Relaxed structures from a DFT study of As on F's site in MgF2 (P42/mnm)

They can include metastable forms and reference structures, such as a clean host or a free molecule. Learned potentials proposed many of the starting structures, and made any amorphous part.

A periodic cell (AsF127Mg64, charge +2), relaxed in r2SCAN:
192
Lattice="-9.2388 -9.2388 0 9.2388 -9.2388 0 0 -9.2388 12.1788" pbc="T T T"
F 5.942 -12.504 -0.001
Mg 7.415 -9.15 0.001
F -8.14 -9.962 1.447
F 5.765 -10.018 1.366
F 0.923 -14.857 1.496
F -3.721 -14.696 1.512
F -5.539 -12.971 1.521
F -0.903 -13.015 1.519
F 3.682 -13.031 1.524
Mg 6.916 -11.734 1.55
Mg -6.866 -11.593 1.526
Mg -2.284 -11.565 1.52
Mg 2.316 -11.591 1.523
F -3.689 -10.163 1.519
F 0.955 -10.167 1.51
F -0.892 -8.355 1.506
F 3.726 -8.357 1.535
F -5.524 -8.348 1.522
Mg -2.283 -6.95 1.519
Mg 2.323 -6.933 1.524
F -3.715 -5.554 1.529
F 0.968 -5.514 1.514
F -0.921 -3.817 1.528
Mg 2.444 -16.11 1.62
Mg -2.354 -15.987 1.633
F -1.199 -17.581 1.729
F 1.36 -17.069 2.997
F -3.216 -12.458 3.037
F 1.425 -12.479 3.04
F -7.875 -12.398 3.01
F -6.007 -10.652 3.034
F -1.365 -10.669 3.03
F 3.31 -10.678 2.995
F 7.889 -10.711 2.989
Mg 0.021 -9.253 3.023
F -3.216 -7.848 3.031
F 1.413 -7.841 3.029
F -1.369 -6.047 3.034
F 3.25 -6.034 3.035
Mg -0.069 -18.456 3.128
F -3.298 -16.976 3.076
F 3.252 -15.269 3.126
F -1.379 -15.23 3.111
Mg 0.033 -13.86 3.066
Mg 4.633 -13.875 3.072
Mg -4.629 -13.837 3.069
F 5.98 -12.446 3.068
Mg -4.587 -9.265 3.052
Mg 4.648 -9.22 3.065
Mg 0.031 -4.65 3.05
F 3.693 -17.602 4.548
F 8.337 -12.963 4.549
F 0.949 -10.153 4.535
F 5.587 -10.126 4.543
F -0.905 -8.352 4.537
Mg -2.293 -6.942 4.546
F 0.912 -19.361 4.561
F -0.948 -17.574 4.616
Mg 2.308 -16.198 4.61
Mg -2.325 -16.147 4.623
F 0.932 -14.785 4.572
F 5.559 -14.765 4.57
F -3.698 -14.737 4.571
F -0.888 -12.955 4.571
F 3.714 -12.958 4.57
F -5.552 -12.945 4.564
Mg -2.288 -11.561 4.558
Mg 6.952 -11.561 4.585
Mg -6.933 -11.537 4.575
Mg 2.338 -11.55 4.558
F -3.684 -10.158 4.568
F 3.703 -8.361 4.572
Mg 2.326 -6.94 4.553
F 0.95 -5.519 4.56
Mg 0.01 -9.253 6.041
F 1.398 -21.681 6.09
F -1.373 -19.893 6.09
Mg -4.606 -18.487 6.093
Mg 0.005 -18.488 6.132
F -3.234 -17.071 6.113
F 1.393 -17.089 6.106
F -6.001 -15.276 6.074
F -1.378 -15.265 6.114
F 3.24 -15.281 6.1
Mg -9.223 -13.86 6.079
Mg -4.619 -13.853 6.086
Mg 0.018 -13.862 6.094
Mg 4.622 -13.858 6.085
F -3.218 -12.45 6.082
F 6.019 -12.451 6.089
F 1.401 -12.446 6.083
F -1.368 -10.658 6.083
F -6.001 -10.644 6.091
F 3.243 -10.649 6.081
Mg -4.604 -9.251 6.08
F -3.228 -7.837 6.059
F 1.393 -7.849 6.066
F -1.376 -6.027 6.059
Mg 6.916 -16.15 7.55
F -0.89 -22.191 7.601
Mg -2.292 -20.799 7.614
Mg 2.334 -20.785 7.614
F -3.687 -19.395 7.604
F 0.942 -19.392 7.636
F -5.548 -17.6 7.625
F -0.911 -17.589 7.635
F 3.705 -17.6 7.6
Mg -6.933 -16.195 7.563
Mg -2.298 -16.177 7.627
Mg 2.326 -16.182 7.62
F -8.309 -14.783 7.601
F -3.685 -14.761 7.601
F 0.951 -14.761 7.613
F 5.542 -14.741 7.6
F -5.527 -12.952 7.602
F -0.903 -12.966 7.622
F 3.687 -12.952 7.608
Mg -2.286 -11.563 7.587
Mg 2.308 -11.542 7.598
F -3.653 -10.129 7.631
F 0.915 -10.126 7.611
F -0.944 -8.337 7.557
F -5.993 -15.263 9.048
Mg -0.068 -9.222 9.045
Mg 0.03 -23.098 9.107
F -3.218 -21.698 9.135
F 1.423 -21.717 9.134
F -1.369 -19.907 9.143
Mg -4.589 -18.503 9.122
Mg 0.016 -18.491 9.149
Mg 4.647 -18.46 9.108
F -3.221 -17.082 9.143
F 1.411 -17.082 9.143
F 5.943 -16.981 9.097
F -1.373 -15.285 9.139
F 3.252 -15.277 9.139
F 7.857 -15.23 9.063
Mg -4.61 -13.871 9.1
Mg 0.028 -13.891 9.122
Mg 4.61 -13.842 9.103
F -3.259 -12.447 9.104
F 3.231 -10.654 9.139
F 3.304 -19.914 9.175
F -7.878 -17.072 9.175
F 1.363 -12.401 9.161
F -1.35 -10.713 9.183
F 8.043 -17.584 10.447
Mg 6.885 -15.991 10.541
F 3.684 -22.264 10.65
Mg 2.314 -20.827 10.649
F 3.724 -17.599 10.638
Mg 2.322 -16.174 10.649
Mg -6.798 -16.112 10.552
F -3.718 -14.792 10.643
F -0.924 -13.057 10.645
Mg -2.326 -11.733 10.623
Mg 2.372 -11.596 10.646
F 0.919 -24.099 10.678
F -0.905 -22.253 10.654
Mg -2.286 -20.804 10.653
F -3.688 -19.399 10.655
F 0.952 -19.405 10.662
F -5.523 -17.585 10.651
F -0.894 -17.593 10.667
Mg -2.286 -16.188 10.655
F 0.967 -14.754 10.657
F 5.519 -14.699 10.661
F 3.698 -12.975 10.65
F 1.093 -9.965 10.723
F 5.759 -19.263 10.806
F -1.365 -24.585 12.177
Mg -4.638 -23.067 12.176
Mg 0.017 -23.116 12.176
F -3.218 -21.695 12.176
F 1.413 -21.739 12.174
F 3.265 -19.957 12.177
F -5.994 -19.892 12.175
F -1.362 -19.917 12.176
Mg -4.568 -18.493 12.177
Mg 0.023 -18.498 12.175
Mg 4.477 -18.476 12.176
As -8.492 -18.025 12.175
F -3.217 -17.076 12.177
F 1.441 -17.099 12.176
F 6.036 -17.036 12.174
F -6.046 -15.335 12.175
F -1.373 -15.29 12.177
F 3.27 -15.296 12.175
Mg -4.639 -13.92 12.176
Mg 0.03 -13.896 12.175
F 1.376 -12.398 12.175
F -1.376 -10.95 12.175

A periodic cell (AsF51Mg26, charge +2), relaxed in r2SCAN:
78
Lattice="9.2388 0 -3.0447 0 4.6194 -9.1341 4.6194 9.2388 0" pbc="T T T"
Mg 7.421 4.52 -11.203
F 10.262 12.969 -10.756
F 10.186 8.319 -10.675
F 8.371 10.12 -10.672
Mg 11.453 11.189 -10.714
Mg 6.943 7.232 -10.568
F 8.375 5.888 -10.281
F 12.477 12.628 -9.493
Mg 4.637 4.673 -9.159
F 6.067 6.041 -9.229
F 3.189 7.81 -9.188
Mg 4.629 9.272 -9.177
F 6.026 10.7 -9.152
F 7.908 12.482 -9.224
Mg 9.432 4.715 -9.066
Mg 9.271 9.249 -9.108
F 10.655 10.646 -9.1
F 7.784 8.023 -9.04
F 5.575 3.761 -7.689
F 1.142 3.943 -7.652
F 3.739 5.584 -7.665
F 5.53 8.301 -7.679
F 13.035 10.278 -7.733
Mg 7.028 11.594 -7.666
Mg 11.587 11.613 -7.656
F 8.384 5.559 -7.623
Mg 6.974 6.94 -7.602
F 10.196 8.344 -7.62
F 3.71 10.037 -7.628
F 8.41 10.218 -7.616
Mg 2.483 7.075 -7.525
F 7.811 3.327 -6.172
F 6.072 10.708 -6.182
F 3.272 3.28 -6.138
Mg 9.261 4.64 -6.103
Mg 4.664 4.654 -6.125
F 6.056 6.032 -6.12
F 10.67 6.019 -6.149
F 1.537 6.102 -6.098
F 7.881 7.872 -6.085
Mg 4.748 9.268 -6.14
Mg 9.298 9.263 -6.122
F 10.726 10.65 -6.116
F 3.312 7.936 -6.025
F 8.539 1.194 -4.832
Mg 2.375 2.346 -4.646
Mg 6.956 2.4 -4.648
F 10.129 3.636 -4.6
F 0.931 3.691 -4.574
F 5.543 3.723 -4.569
F 8.328 5.512 -4.585
F 3.764 5.597 -4.618
Mg 6.957 6.925 -4.596
Mg 11.519 6.883 -4.634
Mg 2.386 6.995 -4.554
F 5.595 8.356 -4.615
F 8.426 10.224 -4.616
F 10.193 8.36 -4.55
Mg 4.655 9.299 -3.206
F 1.534 1.365 -3.137
F 7.84 3.205 -3.06
F 3.254 3.274 -3.128
Mg 9.216 4.571 -3.09
Mg 4.604 4.698 -3.103
F 10.567 5.917 -3.146
F 7.849 7.836 -3.051
Mg 9.154 9.248 -3.117
F 6.274 1.252 -2.956
F 6.021 6.071 -3.046
F 12.339 7.561 -3.015
F 3.27 7.905 -3.017
Mg 2.387 2.369 -1.651
F 3.769 0.942 -1.571
F 5.486 3.782 -1.582
F 3.69 5.525 -1.558
Mg 6.982 6.891 -1.544
F 5.601 8.469 -1.516
As 0.461 0.489 -0.187

A periodic cell (AsF127Mg64, charge +2), relaxed in r2SCAN:
192
Lattice="-9.2388 -9.2388 0 9.2388 -9.2388 0 0 -9.2388 12.1788" pbc="T T T"
F 3.109 -15.354 0.002
F -1.386 -15.273 0.01
F -3.223 -12.464 0.002
F 1.422 -12.498 0.007
F -1.395 -10.652 0.008
F 3.223 -10.686 0
Mg 0.004 -9.249 0.001
F -3.235 -7.83 0.012
F 3.227 -6.02 0.001
Mg 4.575 -4.574 -0.001
F 1.364 -3.161 0.006
F 6.26 -8.006 0.123
F -1.578 -1.707 0.051
Mg 7.377 -9.374 1.024
F 0.885 -14.844 1.528
F -3.774 -14.709 1.511
F -0.908 -12.981 1.524
F 3.7 -12.996 1.528
F -5.554 -12.917 1.524
Mg 6.792 -11.972 1.483
Mg 2.305 -11.57 1.526
Mg -6.913 -11.519 1.531
Mg -2.312 -11.547 1.525
F -3.727 -10.152 1.526
F 0.926 -10.165 1.513
F 5.607 -10.159 1.459
F -8.169 -9.938 1.537
F -5.564 -8.327 1.512
F -0.896 -8.326 1.511
F 3.756 -8.335 1.496
Mg -2.296 -6.933 1.521
Mg 2.317 -6.933 1.514
F -3.724 -5.52 1.532
F 0.944 -5.533 1.51
F -0.913 -3.828 1.535
Mg 2.397 -16.1 1.65
Mg -2.302 -15.861 1.643
F -0.917 -17.248 1.947
F 7.819 -10.511 2.717
F -3.213 -17.059 2.986
F -3.219 -12.464 3.043
F 1.433 -12.472 3.042
F -7.866 -12.407 3.023
F 3.268 -10.655 3.017
F -1.392 -10.645 3.03
Mg 0.006 -9.243 3.021
F 1.427 -7.853 3.027
F -3.232 -7.825 3.03
F -1.396 -6.015 3.046
F 3.224 -6.019 3.028
F 1.474 -17.041 3.104
F 3.241 -15.229 3.126
Mg 4.61 -13.869 3.093
Mg -4.657 -13.819 3.066
Mg 0.023 -13.816 3.087
F 5.999 -12.468 3.119
F -6.025 -10.621 3.067
Mg -4.611 -9.237 3.058
Mg 4.587 -9.207 3.068
Mg 0.045 -4.654 3.051
Mg 0.126 -18.42 3.169
F -1.461 -15.092 3.181
F 8.352 -12.889 4.519
F 0.93 -10.155 4.529
F 5.576 -10.117 4.523
F -0.906 -8.325 4.528
F 0.897 -19.411 4.617
F -0.908 -17.576 4.619
F 3.723 -17.554 4.578
Mg -2.317 -16.16 4.62
F -3.743 -14.787 4.558
F 0.921 -14.767 4.583
F 5.533 -14.765 4.587
F -5.543 -12.94 4.576
F -0.868 -12.898 4.597
F 3.719 -12.938 4.589
Mg -6.92 -11.551 4.588
Mg -2.302 -11.541 4.561
Mg 2.322 -11.547 4.572
Mg 6.935 -11.534 4.6
F -3.701 -10.146 4.566
F 3.724 -8.322 4.573
Mg -2.309 -6.932 4.559
Mg 2.317 -6.925 4.551
F 0.925 -5.518 4.57
Mg 2.34 -16.145 4.652
Mg 0.005 -9.24 6.022
Mg 0.002 -23.08 6.082
F 1.405 -21.694 6.096
F -1.403 -19.861 6.088
F 3.225 -19.864 6.098
Mg -4.607 -18.482 6.099
F -3.21 -17.093 6.103
F 1.41 -17.085 6.12
F -6.018 -15.253 6.064
F -1.397 -15.252 6.116
F 3.231 -15.242 6.14
F 7.836 -15.228 6.061
Mg -4.616 -13.857 6.088
Mg 0.007 -13.852 6.108
Mg 4.628 -13.846 6.113
F -3.212 -12.463 6.073
F 1.421 -12.464 6.094
F 6.028 -12.448 6.095
F -1.396 -10.624 6.082
F 3.24 -10.639 6.08
Mg -4.605 -9.238 6.09
F -3.214 -7.835 6.082
F 1.406 -7.85 6.052
Mg 0.003 -18.473 6.158
F -0.909 -8.308 7.538
F -0.898 -22.165 7.595
Mg -2.307 -20.788 7.63
Mg 2.323 -20.783 7.616
F -3.716 -19.406 7.617
F 0.918 -19.394 7.645
F -5.521 -17.571 7.604
F 3.732 -17.562 7.623
Mg -6.924 -16.173 7.551
Mg -2.309 -16.172 7.633
Mg 2.318 -16.171 7.644
Mg 6.931 -16.149 7.577
F -8.341 -14.786 7.602
F -3.712 -14.782 7.599
F 0.922 -14.765 7.629
F 5.527 -14.773 7.622
F -5.529 -12.946 7.601
F -0.901 -12.936 7.626
F 3.719 -12.935 7.638
Mg -2.301 -11.55 7.582
Mg 2.32 -11.552 7.605
F 0.909 -10.163 7.554
F -3.686 -10.145 7.616
F -0.908 -17.567 7.65
Mg -0.012 -9.239 8.984
Mg 0.003 -23.084 9.109
F 1.405 -21.712 9.129
F -1.396 -19.885 9.147
Mg -4.619 -18.484 9.13
Mg 4.643 -18.48 9.118
F -7.794 -17.129 9.073
F -3.224 -17.092 9.142
F -6.027 -15.257 9.071
F -1.408 -15.258 9.15
F 7.802 -15.187 9.09
Mg -4.629 -13.877 9.103
Mg 0 -13.868 9.132
Mg 4.63 -13.867 9.136
F -3.244 -12.475 9.085
F -3.207 -21.718 9.153
F 3.247 -19.885 9.16
Mg 0.003 -18.485 9.162
F 1.414 -17.091 9.156
F 6.067 -17.086 9.159
F 3.233 -15.257 9.152
F 1.364 -12.407 9.161
F -1.395 -10.633 9.163
F 3.182 -10.616 9.151
F 8.489 -17.34 10.426
Mg -6.89 -16.156 10.543
F 3.652 -22.259 10.639
Mg 2.297 -20.816 10.643
F 3.761 -17.533 10.648
Mg 6.945 -16.083 10.608
F -3.777 -14.836 10.638
F 3.707 -12.954 10.646
Mg -2.369 -11.655 10.598
F 0.887 -24.074 10.659
F -0.897 -22.204 10.663
Mg -2.303 -20.788 10.662
F -3.719 -19.397 10.656
F 0.918 -19.409 10.672
F 5.554 -19.383 10.697
F -5.552 -17.575 10.667
F -0.906 -17.574 10.674
Mg -2.313 -16.184 10.659
Mg 2.312 -16.163 10.656
F 0.936 -14.757 10.651
F 5.511 -14.793 10.708
F -0.929 -12.988 10.654
Mg 2.34 -11.581 10.658
F 0.916 -10.031 10.706
As -8.838 -17.992 12.019
Mg 4.508 -18.501 12.134
F -3.353 -12.598 12.093
Mg 0.018 -23.084 12.176
F -6.036 -19.858 12.162
Mg -4.6 -18.481 12.177
F 1.436 -17.105 12.174
F -1.405 -15.259 12.173
Mg -4.718 -13.967 12.152
Mg 0.026 -13.888 12.163

A periodic cell (AsF127Mg64, charge +4), relaxed in r2SCAN:
192
Lattice="-9.2388 -9.2388 0 9.2388 -9.2388 0 0 -9.2388 12.1788" pbc="T T T"
F 1.384 -12.48 0.018
F -1.396 -10.679 0.002
Mg 4.572 -9.212 0.012
F 1.322 -7.781 0.007
F 3.212 -6.007 0.01
F -1.295 -15.305 0.069
F 7.638 -10.719 0.059
F 6.089 -7.865 0.067
F -5.962 -6.136 0.066
F -3.507 -7.668 0.195
As 1.033 -16.718 1.218
F -3.735 -14.685 1.535
F -5.591 -12.963 1.49
F -0.899 -12.994 1.533
F 3.64 -12.969 1.528
Mg -6.908 -11.578 1.528
Mg -2.31 -11.556 1.528
Mg 6.746 -11.613 1.547
Mg 2.276 -11.502 1.528
F -3.722 -10.138 1.52
F 0.884 -10.131 1.519
F 5.455 -10.15 1.536
F -8.341 -9.876 1.453
F -5.738 -8.556 1.479
F -0.976 -8.367 1.518
F 3.679 -8.297 1.528
Mg -4.905 -6.894 1.539
Mg -2.123 -6.861 1.522
Mg 2.271 -6.89 1.513
F -3.722 -5.416 1.511
F 0.883 -5.413 1.493
F -1.037 -3.726 1.52
F -0.654 -17.25 1.635
Mg -2.443 -16.051 1.555
F 0.834 -14.987 1.593
F -3.51 -7.68 2.82
F 1.345 -17.063 2.936
F -3.17 -17.093 3.022
F 3.335 -15.32 2.986
F -1.404 -15.223 3.047
F 1.372 -12.479 3.026
F -3.255 -12.414 3.048
F -7.972 -12.306 2.999
F -6.071 -10.672 3.044
F -1.405 -10.66 3.043
F 7.761 -10.683 2.984
Mg -0.016 -9.235 3.045
F 1.326 -7.779 3.016
F 3.194 -5.985 3.015
Mg -4.659 -13.823 3.056
Mg 4.534 -13.699 3.142
F 5.939 -12.422 3.106
F 3.204 -10.656 3.052
Mg -4.637 -9.392 3.098
Mg 4.575 -9.215 3.051
F -1.431 -6.005 3.079
Mg -0.039 -4.567 3.055
Mg -0.111 -18.692 3.216
Mg -0.099 -13.746 3.166
F -0.896 -17.56 4.548
F 3.663 -17.572 4.501
F 0.931 -14.76 4.518
F -3.705 -14.734 4.536
F -5.568 -12.927 4.546
F -1.019 -8.324 4.511
F 3.684 -8.296 4.546
Mg 2.286 -6.887 4.529
F 0.903 -5.453 4.539
F 0.946 -19.35 4.622
Mg -2.335 -16.148 4.59
Mg 2.402 -16.063 4.643
F 5.484 -14.729 4.556
F 3.619 -12.953 4.643
F 8.278 -12.92 4.564
Mg -6.954 -11.566 4.615
Mg -2.325 -11.518 4.601
Mg 2.265 -11.51 4.582
Mg 6.877 -11.532 4.619
F -3.692 -10.097 4.597
F 0.881 -10.119 4.55
F 5.529 -10.108 4.551
Mg -2.342 -6.867 4.622
F -0.95 -12.92 4.652
F -6.014 -15.23 6.034
F 1.352 -7.788 6.033
F 1.353 -21.659 6.105
F -1.38 -19.851 6.071
F 3.209 -19.852 6.085
Mg 4.594 -18.455 6.129
F -3.233 -17.047 6.085
F 1.403 -17.022 6.06
F 5.969 -17.032 6.087
F -1.375 -15.26 6.078
F 3.252 -15.239 6.149
F 7.831 -15.245 6.109
Mg -4.621 -13.824 6.066
Mg -0.007 -13.846 6.139
Mg 9.216 -13.832 6.088
F -3.247 -12.4 6.1
F 1.368 -12.441 6.083
F 5.992 -12.433 6.112
F -1.403 -10.595 6.097
F 3.221 -10.624 6.069
Mg -0.021 -9.201 6.058
Mg 4.604 -9.209 6.07
Mg -0.001 -18.424 6.163
Mg 4.625 -13.831 6.155
Mg -6.931 -16.141 7.515
F -0.947 -22.2 7.62
Mg -2.31 -20.764 7.617
Mg 2.284 -20.758 7.623
F -3.676 -19.336 7.576
F 0.905 -19.337 7.65
F -5.559 -17.554 7.598
F -0.94 -17.529 7.641
F 3.682 -17.543 7.631
Mg 6.929 -16.17 7.642
Mg -2.326 -16.129 7.605
F 5.566 -14.766 7.643
F -8.322 -14.748 7.592
F -3.685 -14.712 7.577
F 0.901 -14.747 7.635
F -5.554 -12.907 7.566
F -0.927 -12.909 7.635
Mg -2.295 -11.484 7.613
Mg 2.317 -11.536 7.575
F -3.698 -10.093 7.64
F 0.937 -10.096 7.576
F -0.913 -8.31 7.604
Mg 2.287 -16.149 7.658
F 3.695 -12.964 7.652
F -5.959 -15.198 8.998
Mg -4.612 -13.787 9.048
Mg 0.001 -23.116 9.093
F -3.245 -21.678 9.14
F 1.367 -21.703 9.15
F -1.407 -19.861 9.136
F 3.202 -19.858 9.14
Mg -4.605 -18.463 9.073
F -7.816 -16.966 9.132
F -3.287 -17.01 9.149
Mg 4.653 -13.895 9.15
Mg -0.018 -13.82 9.137
F -3.253 -12.404 9.096
F 1.395 -12.435 9.116
F 3.333 -10.681 9.07
Mg 0.061 -9.158 9.07
Mg -0.045 -18.436 9.163
Mg 4.587 -18.441 9.152
F 6.079 -17.111 9.194
F 1.335 -17.023 9.177
F 7.938 -15.361 9.207
F 3.227 -15.26 9.164
F -1.423 -15.216 9.15
F -1.356 -10.577 9.243
F 1.198 -10.095 10.412
Mg -6.748 -16.029 10.482
Mg 2.438 -11.602 10.53
F -0.942 -22.209 10.586
F 3.608 -22.199 10.585
Mg -2.315 -20.78 10.627
Mg 2.263 -20.737 10.636
F -3.682 -19.341 10.627
Mg -2.364 -16.107 10.619
Mg -2.448 -11.548 10.619
F 0.871 -19.359 10.667
F 5.481 -19.356 10.674
F -5.599 -17.59 10.711
F -1.036 -17.566 10.714
F 3.682 -17.536 10.683
Mg 6.998 -16.248 10.704
Mg 2.28 -16.13 10.674
F 5.606 -14.797 10.698
F -3.795 -14.726 10.665
F 0.92 -14.645 10.701
F 3.712 -13.009 10.674
F -0.975 -12.882 10.663
F 0.966 -24.076 10.809
F 8.595 -17.712 10.935
Mg 0.076 -10.141 11.869
Mg -0.087 -22.966 12.101
Mg 4.507 -22.947 12.099
Mg -4.625 -18.631 12.123
F -1.441 -15.236 12.137
F -3.233 -21.678 12.175
F 5.903 -21.675 12.152
F -6.035 -19.961 12.152
F 3.198 -19.895 12.176
Mg -0.02 -18.475 12.175
Mg 4.627 -13.877 12.165
Mg -0.073 -13.8 12.166
F 1.097 -12.063 12.156

A periodic cell (AsF127Mg64, charge +4), relaxed in r2SCAN:
192
Lattice="-9.2388 -9.2388 0 9.2388 -9.2388 0 0 -9.2388 12.1788" pbc="T T T"
F 1.427 -12.417 0.011
F 7.664 -10.721 0.043
Mg 4.595 -9.212 0.007
F 1.35 -7.781 0.004
F -5.948 -6.132 0.048
F 3.25 -6.022 0.004
F 6.106 -7.828 0.054
F -1.007 -15.479 0.222
F -3.491 -7.672 0.178
As 0.663 -16.527 1.048
F -3.687 -14.675 1.527
F -5.582 -12.976 1.484
F -0.913 -13 1.521
F 3.658 -12.962 1.527
Mg -6.902 -11.573 1.53
Mg -2.297 -11.551 1.525
Mg 2.314 -11.483 1.532
F -3.678 -10.142 1.512
F 0.919 -10.115 1.516
F 5.498 -10.121 1.539
F -8.328 -9.963 1.459
F -5.687 -8.599 1.477
F -0.962 -8.372 1.511
F 3.712 -8.296 1.529
Mg -4.96 -6.9 1.55
Mg -2.137 -6.879 1.516
Mg 2.293 -6.893 1.511
F -3.731 -5.438 1.509
F 0.907 -5.425 1.488
F -1.008 -3.725 1.514
Mg -2.506 -16.117 1.622
F 0.895 -14.824 1.58
Mg 6.784 -11.6 1.55
F -0.846 -17.402 1.654
F 1.208 -16.955 2.741
F -3.5 -7.68 2.826
F -1.363 -15.263 3.018
F 3.351 -15.303 3.016
F 1.376 -12.453 3.019
F -3.243 -12.41 3.045
F -7.942 -12.34 3.005
F -6.032 -10.711 3.049
F -1.374 -10.672 3.038
F 7.801 -10.679 2.997
Mg 0.002 -9.233 3.04
F 1.349 -7.782 3.013
F 3.228 -5.999 3.015
F -3.217 -17.089 3.093
Mg -4.645 -13.817 3.056
Mg 4.558 -13.699 3.14
F 5.96 -12.415 3.096
F 3.226 -10.66 3.059
Mg -4.634 -9.395 3.075
Mg 4.579 -9.232 3.069
F -1.413 -6.017 3.063
Mg -0.023 -4.58 3.051
Mg -0.05 -18.669 3.172
Mg -0.08 -13.737 3.162
F -0.88 -17.573 4.54
F 3.648 -17.587 4.48
F -3.671 -14.731 4.531
F 0.934 -14.75 4.522
F 0.905 -10.116 4.546
F -1.002 -8.331 4.507
Mg 2.304 -6.896 4.531
F 0.923 -5.465 4.536
F 0.979 -19.342 4.601
Mg -2.305 -16.158 4.616
Mg 2.392 -16.069 4.612
F 5.517 -14.721 4.553
F -5.557 -12.948 4.554
F -0.95 -12.932 4.648
F 3.64 -12.949 4.639
F 8.294 -12.935 4.56
Mg -6.939 -11.577 4.608
Mg -2.314 -11.514 4.595
Mg 2.28 -11.514 4.585
Mg 6.908 -11.531 4.614
F -3.677 -10.09 4.58
F 5.545 -10.118 4.562
F 3.683 -8.318 4.561
Mg -2.332 -6.877 4.601
F 1.411 -17.02 6.049
F -5.991 -15.246 6.038
F 1.364 -7.791 6.039
F 1.361 -21.664 6.102
F -1.353 -19.865 6.077
Mg -4.618 -18.459 6.081
Mg 4.599 -18.458 6.109
Mg 0.02 -18.433 6.145
F -3.221 -17.05 6.101
F 5.979 -17.037 6.071
F -1.358 -15.266 6.09
F 3.269 -15.251 6.125
Mg -4.602 -13.833 6.068
Mg 0.007 -13.849 6.14
Mg 4.644 -13.839 6.145
Mg 9.231 -13.844 6.081
F -3.236 -12.402 6.095
F 1.378 -12.443 6.082
F 6.013 -12.436 6.109
F -6.012 -10.629 6.08
F -1.383 -10.603 6.091
F 3.242 -10.636 6.074
Mg -0.002 -9.208 6.053
F -1.383 -6.024 6.094
Mg -6.915 -16.149 7.522
F -0.934 -22.221 7.623
Mg -2.289 -20.773 7.615
Mg 2.296 -20.768 7.615
F -3.653 -19.344 7.585
F 0.927 -19.34 7.642
F -5.55 -17.568 7.607
F 3.691 -17.553 7.616
F -0.924 -17.541 7.635
Mg 2.307 -16.151 7.642
Mg 6.954 -16.181 7.613
Mg -2.308 -16.138 7.619
F -8.304 -14.753 7.594
F 5.598 -14.773 7.635
F -3.667 -14.718 7.58
F 0.922 -14.749 7.634
F 3.716 -12.983 7.649
F -5.545 -12.921 7.568
F -0.917 -12.919 7.637
Mg 2.338 -11.552 7.574
Mg -2.283 -11.489 7.607
F -3.684 -10.096 7.622
F 0.96 -10.105 7.572
F -0.894 -8.323 7.604
F -5.945 -15.206 9.006
Mg 0.019 -23.125 9.094
F -3.223 -21.688 9.142
F -1.374 -19.883 9.139
F 3.225 -19.864 9.124
Mg -4.59 -18.475 9.081
Mg 4.598 -18.452 9.131
F -7.812 -16.966 9.149
Mg 4.688 -13.911 9.142
Mg -4.596 -13.794 9.051
Mg -0.005 -13.832 9.137
F 1.415 -12.451 9.111
F -3.243 -12.402 9.095
F 3.357 -10.702 9.07
Mg 0.083 -9.18 9.068
F 1.375 -21.698 9.161
Mg -0.024 -18.44 9.156
F 6.08 -17.12 9.155
F -3.275 -17.02 9.152
F 1.358 -17.024 9.167
F 7.965 -15.389 9.219
F 3.266 -15.278 9.159
F -1.404 -15.23 9.162
F -1.342 -10.589 9.228
F 1.213 -10.113 10.406
Mg -6.723 -16.042 10.495
Mg 2.463 -11.626 10.526
F -0.949 -22.257 10.609
F 3.632 -22.194 10.589
Mg -2.299 -20.784 10.627
Mg 2.305 -20.718 10.628
F -3.657 -19.345 10.633
Mg -2.355 -16.124 10.63
Mg -2.429 -11.554 10.617
F 0.907 -19.347 10.66
F 5.515 -19.34 10.667
F -5.583 -17.607 10.702
F -1.019 -17.578 10.712
F 3.71 -17.54 10.673
Mg 7.006 -16.32 10.656
Mg 2.302 -16.137 10.667
F 5.685 -14.807 10.723
F -3.771 -14.724 10.661
F 0.943 -14.656 10.697
F 3.742 -13.038 10.66
F -0.959 -12.893 10.662
F 0.991 -24.056 10.826
F 8.586 -17.73 10.928
Mg 0.131 -10.194 11.891
Mg 4.532 -22.956 12.102
Mg -0.004 -22.883 12.117
F -6.005 -19.993 12.14
Mg -4.615 -18.635 12.13
F -1.426 -15.248 12.143
F 1.128 -12.099 12.133
F -3.221 -21.675 12.171
F 5.922 -21.672 12.16
F -1.351 -19.943 12.175
F 3.239 -19.882 12.175
Mg 0.003 -18.472 12.17
Mg 4.647 -13.876 12.167
Mg -0.059 -13.82 12.163
